Relaxed structures: SnPbO2

One point defect at a time was put into SnPbO2: Sn vacancy; Pb-on-Sn antisite. The perfect cell has 32 atoms. Its lattice was held, and the atoms relaxed.

A neutral Sn vacancy in SnPbO2 (P4/nmm), 32-atom cell, relaxed in rev-vdW-DF2 (VASP):
{"group": "I4mm", "cell": {"a": 7.856, "c": 20.023}, "sites": [["O", "8d", 0, 0.2385, 0.7346], ["O", "8d", 0, 0.2484, 0.5061], ["O", "8d", 0, 0.2507, 0.0101], ["O", "8d", 0, 0.2829, 0.2505], ["Pb", "2a", 0, 0, 0.4432], ["Pb", "2a", 0, 0, 0.9471], ["Pb", "4b", 0, 0.5, 0.4451], ["Pb", "8c", 0.2491, 0.2491, 0.8011], ["Sn", "2a", 0, 0, 0.6839], ["Sn", "4b", 0, 0.5, 0.1906], ["Sn", "8c", 0.2463, 0.2463, 0.5641]]}

A neutral Pb-on-Sn antisite in SnPbO2 (P4/nmm), 32-atom cell, relaxed in rev-vdW-DF2 (VASP):
{"group": "I4mm", "cell": {"a": 7.856, "c": 20.023}, "sites": [["O", "8d", 0, 0.2469, 0.7437], ["O", "8d", 0, 0.2495, 0.5057], ["O", "8d", 0, 0.2501, 0.0052], ["O", "8d", 0, 0.2583, 0.2468], ["Pb", "2a", 0, 0, 0.1837], ["Pb", "2a", 0, 0, 0.4435], ["Pb", "2a", 0, 0, 0.9431], ["Pb", "4b", 0, 0.5, 0.4434], ["Pb", "8c", 0.2483, 0.2483, 0.8065], ["Sn", "2a", 0, 0, 0.6876], ["Sn", "4b", 0, 0.5, 0.1892], ["Sn", "8c", 0.2493, 0.2493, 0.5613]]}
